Relaxed structures: Rh3Sn4

Films of Rh3Sn4 with (100) faces were cut to different thicknesses. Each has the bulk's composition, and bare surfaces. The in-plane lattice was held at the bulk's, and all atoms relaxed.

Rh3Sn4 (C2/m), relaxed in PBEsol:
{"group": "C2/m", "cell": {"a": 12.717, "b": 4.08, "c": 5.365, "beta": 99.96}, "sites": [["Rh", "2a", 0, 0, 0], ["Rh", "4i", 0.2037, 0, 0.3266], ["Sn", "4i", 0.0665, 0.5, 0.3065], ["Sn", "4i", 0.1775, 0, 0.8129]]}

The (100) surface of Rh3Sn4 (C2/m), 6.3 Å film, relaxed in r2SCAN:
7
Lattice="4.0829 0 0 0 5.3799 0 0 0 18.1035" pbc="T T F"
Rh 2.041 2.474 6.623
Sn 2.041 5.121 6.755
Sn 0 2.612 8.191
Rh 2.041 1.105 9.052
Sn 0 4.978 9.913
Sn 2.041 2.469 11.349
Rh 2.041 5.116 11.48

The (100) surface of Rh3Sn4 (C2/m), 6.3 Å film, relaxed in PBEsol:
7
Lattice="4.0798 0 0 0 5.3654 0 0 0 18.1035" pbc="T T F"
Rh 2.04 2.445 6.639
Sn 2.04 5.077 6.793
Sn 0 2.601 8.198
Rh 2.04 1.102 9.052
Sn 0 4.969 9.905
Sn 2.04 2.492 11.311
Rh 2.04 5.124 11.465

The (100) surface of Rh3Sn4 (C2/m), 12.5 Å film, relaxed in r2SCAN:
14
Lattice="4.0829 0 0 0 5.3799 0 0 0 24.3658" pbc="T T F"
Rh 2.041 2.542 6.541
Sn 2.041 5.183 6.725
Sn 0 2.698 8.112
Rh 2.041 1.187 8.973
Sn 0 5.071 9.795
Sn 2.041 2.525 11.29
Rh 2.041 5.184 11.52
Rh 0 3.511 12.846
Sn 0 0.791 13.076
Sn 2.041 3.624 14.571
Rh 0 2.128 15.393
Sn 2.041 0.617 16.254
Sn 0 3.512 17.641
Rh 0 0.773 17.825

The (100) surface of Rh3Sn4 (C2/m), 12.5 Å film, relaxed in PBEsol:
14
Lattice="4.0798 0 0 0 5.3654 0 0 0 24.3658" pbc="T T F"
Rh 2.04 2.438 6.625
Sn 2.04 5.056 6.826
Sn 0 2.613 8.19
Rh 2.04 1.108 9.036
Sn 0 4.986 9.869
Sn 2.04 2.496 11.283
Rh 2.04 5.156 11.586
Rh 0 3.516 12.78
Sn 0 0.81 13.083
Sn 2.04 3.686 14.497
Rh 0 2.199 15.33
Sn 2.04 0.693 16.176
Sn 0 3.616 17.539
Rh 0 0.868 17.74

The (100) surface of Rh3Sn4 (C2/m), 18.8 Å film, relaxed in r2SCAN:
21
Lattice="4.0829 0 0 0 5.3799 0 0 0 30.6281" pbc="T T F"
Rh 2.041 2.58 6.507
Sn 2.041 5.219 6.694
Sn 0 2.74 8.079
Rh 2.041 1.226 8.936
Sn 0 5.112 9.769
Sn 2.041 2.575 11.24
Rh 2.041 5.242 11.499
Rh 0 3.568 12.764
Sn 0 0.854 13.036
Sn 2.041 3.715 14.487
Rh 0 2.21 15.314
Sn 2.041 0.706 16.141
Sn 0 3.566 17.592
Rh 0 0.853 17.864
Rh 2.041 4.558 19.129
Sn 2.041 1.845 19.388
Sn 0 4.688 20.859
Rh 2.041 3.194 21.692
Sn 0 1.68 22.549
Sn 2.041 4.581 23.934
Rh 2.041 1.84 24.122

The (100) surface of Rh3Sn4 (C2/m), 18.8 Å film, relaxed in PBEsol:
21
Lattice="4.0798 0 0 0 5.3654 0 0 0 30.6281" pbc="T T F"
Rh 2.04 2.436 6.628
Sn 2.04 5.056 6.828
Sn 0 2.618 8.193
Rh 2.04 1.109 9.036
Sn 0 4.991 9.878
Sn 2.04 2.495 11.285
Rh 2.04 5.159 11.594
Rh 0 3.51 12.77
Sn 0 0.806 13.093
Sn 2.04 3.702 14.486
Rh 0 2.204 15.314
Sn 2.04 0.707 16.142
Sn 0 3.602 17.535
Rh 0 0.899 17.858
Rh 2.04 4.615 19.034
Sn 2.04 1.914 19.343
Sn 0 4.783 20.751
Rh 2.04 3.299 21.592
Sn 0 1.791 22.436
Sn 2.04 4.718 23.8
Rh 2.04 1.973 24
